Relaxed structures: Ge

A uniaxial stress strained pure Ge along [110]. Positive strain is tensile. The atoms and the rest of the lattice relaxed, so that the only stress is the imposed one.

Ge (P43212), -0.75% uniaxial strain along [110], relaxed in PBE (GPAW):
{"group": "C222_1", "cell": {"a": 8.446, "b": 8.531, "c": 7.176}, "sites": [["Ge", "4a", 0.0862, 0, 0], ["Ge", "4b", 0, 0.4125, 0.25], ["Ge", "8c", 0.1003, 0.2308, 0.5003], ["Ge", "8c", 0.2308, 0.3998, 0.75]]}

Ge (P43212), +0.75% uniaxial strain along [110], relaxed in PBE (GPAW):
{"group": "C222_1", "cell": {"a": 8.489, "b": 8.574, "c": 7.154}, "sites": [["Ge", "4a", 0.0861, 0.5, 0], ["Ge", "4b", 0, 0.0874, 0.75], ["Ge", "8c", 0.1002, 0.2696, 0.4997], ["Ge", "8c", 0.2303, 0.1001, 0.25]]}

Ge (P43212), +1.5% uniaxial strain along [110], relaxed in PBE (GPAW):
{"group": "C222_1", "cell": {"a": 8.468, "b": 8.638, "c": 7.144}, "sites": [["Ge", "4a", 0.0855, 0.5, 0], ["Ge", "4b", 0, 0.088, 0.75], ["Ge", "8c", 0.1002, 0.2698, 0.4996], ["Ge", "8c", 0.23, 0.1, 0.2501]]}

Ge (P43212), +1.5% uniaxial strain along [110], other dimensions held, relaxed in PBE (GPAW):
{"group": "C222_1", "cell": {"a": 8.51, "b": 8.638, "c": 7.165}, "sites": [["Ge", "4a", 0.0854, 0.5, 0], ["Ge", "4b", 0, 0.0873, 0.75], ["Ge", "8c", 0.1005, 0.2698, 0.5008], ["Ge", "8c", 0.2301, 0.1002, 0.2512]]}
